Relaxed structures: Pb3GeS2Se2

In Pb3GeS2Se2, every Pb atom was replaced by Mg, Zn or Hg. Each began in the structure of Pb3GeS2Se2, and the atoms and the lattice relaxed within its symmetry.

Pb3GeS2Se2 (Cmmm), unstable to distortion according to a learned potential, relaxed in r2SCAN (VASP):
{"group": "Cmmm", "cell": {"a": 8.407, "b": 11.953, "c": 4.188}, "sites": [["Ge", "2d", 0, 0, 0.5], ["Pb", "2c", 0, 0.5, 0.5], ["Pb", "4e", 0.25, 0.25, 0], ["S", "4j", 0, 0.2419, 0.5], ["Se", "4g", 0.2323, 0, 0]]}

Pb3GeS2Se2 (Cmmm), unstable to distortion according to a learned potential, relaxed in PBEsol (VASP):
{"group": "Cmmm", "cell": {"a": 8.31, "b": 11.806, "c": 4.137}, "sites": [["Ge", "2d", 0, 0, 0.5], ["Pb", "2c", 0, 0.5, 0.5], ["Pb", "4e", 0.25, 0.25, 0], ["S", "4j", 0, 0.241, 0.5], ["Se", "4g", 0.2315, 0, 0]]}

Mg3GeS2Se2 (Cmmm), relaxed in PBEsol (VASP):
{"group": "Cmmm", "cell": {"a": 7.606, "b": 10.705, "c": 3.812}, "sites": [["Ge", "2d", 0, 0, 0.5], ["Mg", "2c", 0, 0.5, 0.5], ["Mg", "4e", 0.25, 0.25, 0], ["S", "4j", 0, 0.2524, 0.5], ["Se", "4g", 0.2439, 0.5, 0]]}

Zn3GeS2Se2 (Cmmm), unstable to distortion according to a learned potential, relaxed in PBEsol (VASP):
{"group": "Cmmm", "cell": {"a": 7.405, "b": 10.367, "c": 3.716}, "sites": [["Ge", "2d", 0, 0, 0.5], ["S", "4j", 0, 0.2535, 0.5], ["Se", "4g", 0.2398, 0.5, 0], ["Zn", "2c", 0, 0.5, 0.5], ["Zn", "4e", 0.25, 0.25, 0]]}

Hg3GeS2Se2 (Cmmm), unstable to distortion according to a learned potential, relaxed in PBEsol (VASP):
{"group": "Cmmm", "cell": {"a": 7.812, "b": 11.164, "c": 3.89}, "sites": [["Ge", "2d", 0, 0, 0.5], ["Hg", "2c", 0, 0.5, 0.5], ["Hg", "4e", 0.25, 0.25, 0], ["S", "4j", 0, 0.2367, 0.5], ["Se", "4g", 0.2404, 0, 0]]}

Hg3GeS2Se2 (Cmmm), held on the lattice of Pb3GeS2Se2, relaxed in r2SCAN (VASP):
{"group": "Cmmm", "cell": {"a": 8.408, "b": 11.952, "c": 4.188}, "sites": [["Ge", "2d", 0, 0, 0.5], ["Hg", "2c", 0, 0.5, 0.5], ["Hg", "4e", 0.25, 0.25, 0], ["S", "4j", 0, 0.23, 0.5], ["Se", "4g", 0.2424, 0, 0]]}

Hg3GeS2Se2 (Cmmm), held on the lattice of Pb3GeS2Se2, relaxed in PBEsol (VASP):
{"group": "Cmmm", "cell": {"a": 8.312, "b": 11.798, "c": 4.133}, "sites": [["Ge", "2d", 0, 0, 0.5], ["Hg", "2c", 0, 0.5, 0.5], ["Hg", "4e", 0.25, 0.25, 0], ["S", "4j", 0, 0.2315, 0.5], ["Se", "4g", 0.2426, 0, 0]]}
